Relaxed structures: UCoGa

Biaxial strain was applied to UCoGa in the (0001) plane. Positive strain is tensile. Indices refer to the conventional cell of the ordered crystal (P-62m). The atoms and the rest of the lattice relaxed, so that the only stress is the imposed one.

UCoGa (P-62m), +0.8% biaxial strain in the (0001) plane, spin-polarized, relaxed in PBEsol:
{"group": "P-62m", "cell": {"a": 6.483, "c": 3.922}, "sites": [["Co", "1b", 0, 0, 0.5], ["Co", "2c", "1/3", "2/3", 0], ["Ga", "3f", 0, 0.2375, 0], ["U", "3g", 0, 0.5751, 0.5]]}

UCoGa (P-62m), +0.8% biaxial strain in the (0001) plane, spin-polarized, relaxed in r2SCAN (doubtful):
{"group": "P-62m", "cell": {"a": 6.687, "c": 3.901}, "sites": [["Co", "1b", 0, 0, 0.5], ["Co", "2c", "1/3", "2/3", 0], ["Ga", "3f", 0, 0.2348, 0], ["U", "3g", 0, 0.5733, 0.5]]}

UCoGa (P-62m), +1.6% biaxial strain in the (0001) plane, spin-polarized, relaxed in PBEsol:
{"group": "P-62m", "cell": {"a": 6.535, "c": 3.892}, "sites": [["Co", "1b", 0, 0, 0.5], ["Co", "2c", "1/3", "2/3", 0], ["Ga", "3f", 0, 0.2377, 0], ["U", "3g", 0, 0.576, 0.5]]}

UCoGa (P-62m), +1.6% biaxial strain in the (0001) plane, spin-polarized, relaxed in r2SCAN (doubtful):
{"group": "P-62m", "cell": {"a": 6.74, "c": 3.875}, "sites": [["Co", "1b", 0, 0, 0.5], ["Co", "2c", "1/3", "2/3", 0], ["Ga", "3f", 0, 0.2348, 0], ["U", "3g", 0, 0.5735, 0.5]]}

UCoGa (P-62m), +2.4% biaxial strain in the (0001) plane, spin-polarized, relaxed in PBEsol:
{"group": "P-62m", "cell": {"a": 6.586, "c": 3.861}, "sites": [["Co", "1b", 0, 0, 0.5], ["Co", "2c", "1/3", "2/3", 0], ["Ga", "3f", 0, 0.238, 0], ["U", "3g", 0, 0.577, 0.5]]}

UCoGa (P-62m), +2.4% biaxial strain in the (0001) plane, spin-polarized, relaxed in r2SCAN (doubtful):
{"group": "P-62m", "cell": {"a": 6.793, "c": 3.848}, "sites": [["Co", "1b", 0, 0, 0.5], ["Co", "2c", "1/3", "2/3", 0], ["Ga", "3f", 0, 0.2348, 0], ["U", "3g", 0, 0.5737, 0.5]]}

UCoGa (P-62m), +2.4% biaxial strain in the (0001) plane, other dimensions held, spin-polarized, relaxed in PBEsol:
{"group": "P-62m", "cell": {"a": 6.586, "c": 3.952}, "sites": [["Co", "1b", 0, 0, 0.5], ["Co", "2c", "1/3", "2/3", 0], ["Ga", "3f", 0, 0.238, 0], ["U", "3g", 0, 0.5763, 0.5]]}

UCoGa (P-62m), +2.4% biaxial strain in the (0001) plane, other dimensions held, spin-polarized, relaxed in r2SCAN (doubtful):
{"group": "P-62m", "cell": {"a": 6.793, "c": 3.93}, "sites": [["Co", "1b", 0, 0, 0.5], ["Co", "2c", "1/3", "2/3", 0], ["Ga", "3f", 0, 0.2345, 0], ["U", "3g", 0, 0.5729, 0.5]]}
